Relaxed structures: ZnSe

In ZnSe, every Se atom was replaced by O or S. Each began in the structure of ZnSe, and the atoms and the lattice relaxed within its symmetry.

ZnSe (F-43m), relaxed in PBE+SOC (SIESTA):
{"group": "F-43m", "cell": {"a": 5.797}, "sites": [["Se", "4d", 0.25, 0.25, 0.75], ["Zn", "4a", 0, 0, 0]]}

ZnO (F-43m), relaxed in rSCAN (VASP):
{"group": "F-43m", "cell": {"a": 4.558}, "sites": [["O", "4d", 0.25, 0.25, 0.75], ["Zn", "4a", 0, 0, 0]]}

ZnO (F-43m), relaxed in PBE+SOC (SIESTA):
{"group": "F-43m", "cell": {"a": 4.634}, "sites": [["O", "4d", 0.25, 0.25, 0.75], ["Zn", "4a", 0, 0, 0]]}

ZnS (F-43m), relaxed in PBE+SOC (SIESTA):
{"group": "F-43m", "cell": {"a": 5.489}, "sites": [["S", "4d", 0.25, 0.25, 0.75], ["Zn", "4a", 0, 0, 0]]}

ZnS (F-43m), held on the lattice of ZnSe, relaxed in PBEsol (Quantum ESPRESSO):
{"group": "F-43m", "cell": {"a": 5.63}, "sites": [["S", "4d", 0.25, 0.25, 0.75], ["Zn", "4a", 0, 0, 0]]}

ZnS (F-43m), held on the lattice of ZnSe, relaxed in PBE (GPAW):
{"group": "F-43m", "cell": {"a": 5.732}, "sites": [["S", "4d", 0.25, 0.25, 0.75], ["Zn", "4a", 0, 0, 0]]}

ZnS (F-43m), held on the lattice of ZnSe, relaxed in rSCAN (VASP):
{"group": "F-43m", "cell": {"a": 5.666}, "sites": [["S", "4d", 0.25, 0.25, 0.75], ["Zn", "4a", 0, 0, 0]]}

ZnS (F-43m), held on the lattice of ZnSe, relaxed in PBE+SOC (SIESTA):
{"group": "F-43m", "cell": {"a": 5.796}, "sites": [["S", "4d", 0.25, 0.25, 0.75], ["Zn", "4a", 0, 0, 0]]}
